Crystal record: BaSrAgAuO4 (P-1)

This crystal was built from SrAuO2 (C2/m) by replacing 50% of the Au by Ag in an ordered pattern, then replacing 50% of the Sr by Ba in an ordered pattern.

The geometry is from r2SCAN (our DFT code, 500 eV cutoff) under symmetry constraints. Values from the hybrid HSE06 (VASP), PBEsol (our DFT code) and the machine-learned potential SevenNet-l3i5 follow a separate relaxation.

Computing times, on virtual CPUs of a shared AMD EPYC server
Method | k-points | One run
r2SCAN (our DFT code) | 5×5×7 | 95 s on 1 CPU
PBEsol (our DFT code) | 5×5×7 | 64 s on 1 CPU
r2SCAN+D4 (our DFT code) | 5×5×7 | 45 s on 1 CPU
OFR2 (VASP) | 5×5×7 | not given
TPSSh (VASP) | 3×3×4 | not given
HSE06 (VASP) | 3×3×4 | not given
SevenNet-l3i5 | n/a | under 1 s on 1 CPU
One run is the wall time to compute the 8-atom cell from scratch, at fixed geometry with those k-points, plus any analysis of its bands, orbitals and charges, which differs between methods. Semilocal runs correct the energies, forces and stresses of TPSSh (VASP) and HSE06 (VASP) for a coarse k-mesh, and a single run's time leaves them out.

The HSE06 k-mesh is coarse, which can put its gap about 0.05 eV off.

Triclinic, P-1 (No. 2), with a = 3.701 Å, b = 6.080 Å, c = 6.280 Å, α = 71.7°, β = 87.4°, γ = 88.1°
O 2i (0.504, 0.216, 0.187), 2i (0.246, 0.256, 0.752)
Ba 1b (0, 0, 1/2)
Sr 1c (0, 1/2, 0)
Ag 1d (1/2, 0, 0)
Au 1h (1/2, 1/2, 1/2)

Ba has 6 O at 2.70 to 2.74 Å; Sr has 6 O at 2.54 to 2.59 Å; Ag has 4 O at 2.02 to 2.06 Å.

At 0 K, r2SCAN finds no imaginary vibration at the zone centre.

Band gap (eV): r2SCAN gives 0.97, HSE06 gives 2.05, PBEsol gives 0.66
Formation energy (eV/atom): r2SCAN gives −1.607, HSE06 gives −1.423, PBEsol gives −1.500, SevenNet-l3i5 gives −1.439
Volume per atom (Å³): r2SCAN gives 16.75, HSE06 gives 16.77, PBEsol gives 16.36, SevenNet-l3i5 gives 17.57
Bulk modulus (GPa): PBEsol gives 85, SevenNet-l3i5 gives 70
Harmonic-mean electron mass (m_e): r2SCAN gives 0.453, HSE06 gives 0.472, PBEsol gives 0.391
Shear modulus (GPa): PBEsol gives 31, SevenNet-l3i5 gives 26

In r2SCAN the gap is indirect; the valence edge is mainly O p and Au d; the conduction edge is mainly O p and Ag d.